Relaxed structures: Cu2ZnSiS3Se

Films of Cu2ZnSiS3Se with (010) faces were cut to different thicknesses. Each has the bulk's composition, and bare surfaces. Indices refer to the conventional cell of the ordered crystal (Cm). On the tetragonal axes of the simpler crystal in which S and Se aren't told apart, (010) is of the type {110}. The in-plane lattice was held at the bulk's, and all atoms relaxed.

Cu2ZnSiS3Se (Cm), relaxed in HSE06:
{"group": "Cm", "cell": {"a": 7.56, "b": 7.49, "c": 6.552, "beta": 124.84}, "sites": [["Cu", "4b", 0.0001, 0.235, 0.0014], ["S", "2a", 0.1239, 0, 0.2789], ["S", "4b", 0.13, 0.2309, 0.7573], ["Se", "2a", 0.1488, 0.5, 0.2632], ["Si", "2a", 0.016, 0, 0.519], ["Zn", "2a", 0.0052, 0.5, 0.5194]]}

Cu2ZnSiS3Se (Cm), relaxed in PBEsol:
{"group": "Cm", "cell": {"a": 7.482, "b": 7.418, "c": 6.441, "beta": 125.11}, "sites": [["Cu", "4b", 0.4995, 0.2659, 0.0002], ["S", "2a", 0.1237, 0, 0.2715], ["S", "4b", 0.1337, 0.2343, 0.7646], ["Se", "2a", 0.1423, 0.5, 0.2566], ["Si", "2a", 0.0162, 0, 0.519], ["Zn", "2a", 0.0054, 0.5, 0.5209]]}

The (010) surface of Cu2ZnSiS3Se (Cm), 3.7 Å film, relaxed in HSE06:
8
Lattice="6.5953 -0.0315 0 -2.19 6.1761 0 0 0 16.4768" pbc="T T F"
S 2.332 1.375 6.511
Cu 1.548 3.377 7.004
Si 3.23 0.447 8.238
Zn 0.607 1.257 8.238
S 0.182 4.62 8.238
Se 3.187 5.95 8.238
Cu 1.548 3.377 9.473
S 2.332 1.375 9.966

The (010) surface of Cu2ZnSiS3Se (Cm), 3.7 Å film, relaxed in PBEsol:
8
Lattice="6.4831 0 0 -2.1237 6.081 0 0 0 16.4768" pbc="T T F"
S 2.325 1.396 6.485
Cu 1.493 3.316 7.037
Si 3.204 0.478 8.238
Zn 0.602 1.266 8.238
S 0.161 4.564 8.238
Se 3.211 5.816 8.238
Cu 1.493 3.316 9.44
S 2.325 1.396 9.992

The (010) surface of Cu2ZnSiS3Se (Cm), 3.7 Å film, relaxed in r2SCAN:
8
Lattice="6.5351 -0.0142 0 -2.1541 6.1266 0 0 0 16.4768" pbc="T T F"
S 2.347 1.386 6.492
Cu 1.5 3.321 7.032
Si 3.219 0.462 8.238
Zn 0.595 1.297 8.238
S 0.169 4.587 8.238
Se 3.209 5.901 8.238
Cu 1.5 3.321 9.445
S 2.347 1.386 9.985

The (010) surface of Cu2ZnSiS3Se (Cm), 7.4 Å film, relaxed in HSE06:
16
Lattice="6.5953 -0.0315 0 -2.19 6.1761 0 0 0 20.186" pbc="T T F"
S 2.23 0.669 6.257
Cu 1.8 2.656 6.946
Se 5.424 0.744 7.926
Si 3.182 0.206 8.018
S 1.062 4.175 8.289
Zn -0.899 2.995 8.765
S 2.193 0.902 9.836
Cu -0.037 0.182 10.019
Cu 2.166 3.255 10.167
S 4.396 3.974 10.35
Zn 1.303 6.067 11.421
S 5.455 1.071 11.897
Si 5.384 3.279 12.168
Se 1.031 3.848 12.26
Cu 4.002 5.728 13.24
S 4.432 3.741 13.929

The (010) surface of Cu2ZnSiS3Se (Cm), 7.4 Å film, relaxed in PBEsol:
16
Lattice="6.4831 0 0 -2.1237 6.081 0 0 0 20.186" pbc="T T F"
S 2.135 0.671 6.281
Cu 1.778 2.589 7.088
Se 5.378 0.74 7.892
Si 3.118 0.256 8.053
S 1.08 4.12 8.368
Zn -0.833 2.901 8.805
S 2.137 0.939 9.893
Cu -0.034 0.211 9.991
Cu 2.146 3.251 10.195
S 4.317 3.98 10.293
Zn 1.347 5.942 11.381
S 5.383 1.08 11.818
Si 5.297 3.297 12.133
Se 1.075 3.78 12.294
Cu 3.958 5.629 13.098
S 4.315 3.711 13.905

The (010) surface of Cu2ZnSiS3Se (Cm), 7.4 Å film, relaxed in r2SCAN:
16
Lattice="6.5351 -0.0142 0 -2.1541 6.1266 0 0 0 20.186" pbc="T T F"
S 2.196 0.682 6.263
Cu 1.801 2.625 7.023
Se 5.397 0.742 7.925
Si 3.146 0.23 8.032
S 1.064 4.142 8.317
Zn -0.872 2.951 8.777
S 2.159 0.915 9.865
Cu -0.042 0.191 10.024
Cu 2.148 3.247 10.162
S 4.349 3.971 10.321
Zn 1.319 6.007 11.409
S 5.409 1.072 11.869
Si 5.337 3.286 12.154
Se 1.053 3.812 12.261
Cu 3.992 5.681 13.163
S 4.387 3.738 13.923

The (010) surface of Cu2ZnSiS3Se (Cm), 11.1 Å film, relaxed in HSE06:
24
Lattice="6.5953 -0.0315 0 -2.19 6.1761 0 0 0 23.8953" pbc="T T F"
S 2.218 0.613 6.319
Cu 1.83 2.622 6.923
Se 5.42 0.694 7.923
Si 3.183 0.166 8.082
S 1.027 4.134 8.212
Zn -0.919 2.964 8.672
S 2.217 0.813 9.924
Cu 2.191 3.109 9.928
Cu -0.04 0.217 10.016
S 4.347 3.964 10.24
Zn 3.271 0.145 11.948
S 5.488 1.019 11.948
Si 5.379 3.172 11.948
Se 0.978 3.844 11.948
S 4.347 3.964 13.655
Cu -0.04 0.217 13.88
S 2.217 0.813 13.971
Cu 2.191 3.109 13.968
Zn -0.919 2.964 15.223
S 1.027 4.134 15.684
Si 3.183 0.166 15.814
Se 5.42 0.694 15.972
Cu 1.83 2.622 16.972
S 2.218 0.613 17.576

The (010) surface of Cu2ZnSiS3Se (Cm), 11.1 Å film, relaxed in PBEsol:
24
Lattice="6.4831 0 0 -2.1237 6.081 0 0 0 23.8953" pbc="T T F"
S 2.167 0.628 6.338
Cu 1.869 2.551 7.125
Se 5.384 0.692 7.945
Si 3.129 0.219 8.124
S 1.01 4.087 8.273
Zn -0.877 2.889 8.755
Cu 2.162 3.073 9.921
Cu -0.053 0.224 10.047
S 2.148 0.829 9.984
S 4.241 3.968 10.231
Zn 3.223 0.146 11.948
S 5.416 0.99 11.948
Si 5.283 3.164 11.948
Se 1.015 3.781 11.948
S 4.241 3.968 13.664
Cu -0.053 0.224 13.848
S 2.148 0.829 13.912
Cu 2.162 3.073 13.974
Zn -0.877 2.889 15.14
S 1.01 4.087 15.622
Si 3.129 0.219 15.772
Se 5.384 0.692 15.95
Cu 1.869 2.551 16.77
S 2.167 0.628 17.557

The (010) surface of Cu2ZnSiS3Se (Cm), 11.1 Å film, relaxed in r2SCAN:
24
Lattice="6.5351 -0.0142 0 -2.1541 6.1266 0 0 0 23.8953" pbc="T T F"
S 2.206 0.637 6.322
Cu 1.858 2.592 7.035
Se 5.4 0.691 7.945
Si 3.153 0.19 8.098
S 1.013 4.107 8.24
Zn -0.904 2.927 8.702
Cu 2.172 3.09 9.916
Cu -0.046 0.216 10.04
S 2.18 0.823 9.952
S 4.291 3.961 10.234
Zn 3.241 0.144 11.948
S 5.446 1 11.948
Si 5.327 3.164 11.948
Se 0.996 3.811 11.948
S 4.291 3.961 13.662
Cu -0.046 0.216 13.855
S 2.18 0.823 13.943
Cu 2.172 3.09 13.979
Zn -0.904 2.927 15.193
S 1.013 4.107 15.656
Si 3.153 0.19 15.797
Se 5.4 0.691 15.951
Cu 1.858 2.592 16.86
S 2.206 0.637 17.574

The (010) surface of Cu2ZnSiS3Se (Cm), 14.8 Å film, relaxed in HSE06:
32
Lattice="6.5953 -0.0315 0 -2.19 6.1761 0 0 0 27.6046" pbc="T T F"
S 2.203 0.591 6.28
Cu 1.803 2.595 6.901
Se 5.408 0.692 7.878
Si 3.175 0.143 8.037
S 1.02 4.112 8.202
Zn -0.93 2.943 8.701
S 2.205 0.805 9.872
Cu 2.202 3.103 9.921
Cu -0.039 0.184 9.952
S 4.354 3.947 10.287
Zn 3.267 0.124 11.863
S 5.476 0.994 11.869
Se 0.988 3.83 11.947
Si 5.394 3.143 11.999
Cu -0.002 0.068 13.656
S 4.384 3.898 13.73
S 2.181 0.825 13.875
Cu 2.2 3.141 13.949
Si 3.192 0.07 15.605
Se 5.38 0.726 15.658
Zn -1.125 3.228 15.742
S 1.083 4.097 15.735
S 2.151 0.875 17.317
Cu 0 0.031 17.684
Cu 2.164 3.257 17.652
S 4.407 3.877 17.733
Zn 1.273 6.016 18.904
S 5.413 1.009 19.402
Si 5.378 3.215 19.567
Se 1.015 3.796 19.726
Cu 4.006 5.667 20.703
S 4.406 3.663 21.325

The (010) surface of Cu2ZnSiS3Se (Cm), 14.8 Å film, relaxed in PBEsol:
32
Lattice="6.4831 0 0 -2.1237 6.081 0 0 0 27.6046" pbc="T T F"
S 2.145 0.603 6.324
Cu 1.834 2.525 7.115
Se 5.371 0.688 7.911
Si 3.121 0.191 8.101
S 1.008 4.061 8.291
Zn -0.884 2.86 8.798
Cu 2.183 3.068 9.939
Cu -0.049 0.195 9.996
S 2.138 0.823 9.953
S 4.257 3.949 10.291
Zn 3.213 0.139 11.898
S 5.404 0.966 11.881
Si 5.307 3.132 12.012
Se 1.028 3.778 11.967
Cu -0.003 0.066 13.647
S 4.288 3.891 13.753
S 2.109 0.85 13.852
Cu 2.176 3.107 13.957
Si 3.127 0.092 15.592
Se 5.331 0.737 15.638
Zn -1.09 3.179 15.707
S 1.1 4.006 15.724
S 2.077 0.909 17.313
Cu 2.13 3.236 17.608
Cu 0.003 0.027 17.665
S 4.317 3.863 17.652
Zn 1.296 5.9 18.807
S 5.312 1.021 19.313
Si 5.301 3.232 19.504
Se 1.067 3.728 19.694
Cu 4.013 5.566 20.489
S 4.324 3.644 21.281

The (010) surface of Cu2ZnSiS3Se (Cm), 14.8 Å film, relaxed in r2SCAN:
32
Lattice="6.5351 -0.0142 0 -2.1541 6.1266 0 0 0 27.6046" pbc="T T F"
S 2.19 0.615 6.293
Cu 1.83 2.568 7.017
Se 5.388 0.688 7.907
Si 3.146 0.167 8.064
S 1.01 4.085 8.241
Zn -0.912 2.905 8.734
S 2.168 0.815 9.91
Cu 2.187 3.086 9.92
Cu -0.043 0.184 9.987
S 4.301 3.943 10.284
Zn 3.234 0.13 11.878
S 5.435 0.976 11.879
Si 5.345 3.134 12.004
Se 1.007 3.803 11.955
Cu -0.003 0.064 13.652
S 4.332 3.892 13.74
S 2.141 0.836 13.865
Cu 2.188 3.12 13.953
Si 3.155 0.078 15.601
Se 5.351 0.733 15.65
Zn -1.11 3.201 15.726
S 1.09 4.046 15.725
S 2.111 0.887 17.321
Cu 2.147 3.241 17.618
Cu -0.004 0.029 17.685
S 4.359 3.871 17.695
Zn 1.279 5.961 18.871
S 5.354 1.015 19.363
Si 5.337 3.223 19.541
Se 1.043 3.758 19.697
Cu 4.02 5.624 20.588
S 4.38 3.671 21.311
